DyMn6In6 (Immm)

The starting structure is that of DyCu6In6 (Immm), with Cu replaced by Mn.

Method
VASP relaxed the atoms and the lattice in PBE, with PBE PAW potentials (Mn_pv, In_d, Dy_3), a 520 eV cutoff, Gaussian smearing of 0.1 eV and 5×3×3 k-points along the computed cell's own vectors. The spins are collinear and spin–orbit coupling is left out, so no moment has an orbital part. An atom's moment is the part within a sphere round it, so the atoms' moments needn't add up to the cell's. In a test, such moments on V to Ni lay typically 0.2 to 0.4 μB from measured ordered moments. In a test, a search of spin orders like the one below ended with antiparallel spins for three in four known antiferromagnets, and with parallel ones for seven in eight ferromagnets.

Computing times, on virtual CPUs of a shared Intel Xeon server
Method | k-points | Work | Runs | Total CPU time
PBE (VASP) | 5×3×3 | 1 cell of 26 atoms, relaxed | 10 | 11 h
A total includes any relaxation, mostly from another method's geometry, and further runs for band edges, spin states, other properties or references, whose cells and meshes can differ.

The 4f electrons of Dy are frozen in the core, as in Dy³⁺, so no computed moment includes theirs. By Hund's rules the free ion has 10 μB, from spin and orbit together, and a crystal's field can lower that. The PBE formation energy is against the pure elements, each relaxed by the same method, and has no fitted corrections. In a test on known compounds, such values lay typically 0.05 eV per atom from measured enthalpies, and over 0.18 in one case of ten.

Structure
The crystal is orthorhombic (Immm). Its 26-atom cell in extended XYZ format, in Å:
26
Lattice="5.4684 0 0 0 -9.4152 0 0 0 -9.4451" pbc="T T T"
Mn 1.367 -2.354 -7.084
Mn 1.367 -7.061 -2.361
Mn 4.101 -7.061 -7.084
Mn 1.367 -7.061 -7.084
Mn 0 -6.965 -4.723
Mn 2.734 -7.158 0
Mn 4.101 -7.061 -2.361
Mn 4.101 -2.354 -7.084
Mn 1.367 -2.354 -2.361
Mn 4.101 -2.354 -2.361
Mn 2.734 -2.257 0
Mn 0 -2.451 -4.723
In 0 -6.335 0
In 0 -3.08 0
In 0 0 -6.23
In 0 0 -3.215
In 0 -4.708 -6.392
In 2.734 0 -7.776
In 2.734 -1.627 -4.723
In 2.734 -7.788 -4.723
In 2.734 -4.708 -1.508
In 2.734 -4.708 -7.937
In 2.734 0 -1.67
In 0 -4.708 -3.053
Dy 0 0 0
Dy 2.734 -4.708 -4.723

Spin moments in μB, without the 4f electrons of Dy, in the same order of atoms:
PBE: 2.96 −2.96 −2.96 −2.96 −3.01 −3.01 −2.96 2.96 2.96 2.96 3.01 3.01 0.12 −0.12 0.00 0.00 0.00 0.00 −0.12 0.12 0.00 0.00 0.00 0.00 0.00 0.00

Results
Net spin moment of the 26-atom cell, without the 4f electrons of Dy: PBE gives 0.00 μB
Formation energy: PBE gives 0.058 eV/atom
Volume: PBE gives 18.70 Å³ per atom

In PBE the state given has antiparallel spins that cancel, and no gap or one of under 0.1 eV. Its spins started with sizes of 4 μB on Mn. The cell was doubled to hold this order. The crystal was first relaxed from a start with parallel spins, and two other patterns of signs were then tried at that geometry. The lower lay 17 meV per atom of Mn below the first state, so it was relaxed in its turn and is the one given. The first had parallel spins, with a net moment of 34.07 μB for this cell. An order that wasn't tried may lie lower. The relaxation kept the symmetry of the atoms and their starting spins. Any distortions of under 0.02 Å were then averaged out.

As the formation energy is positive, the crystal is unstable against its elements in this method.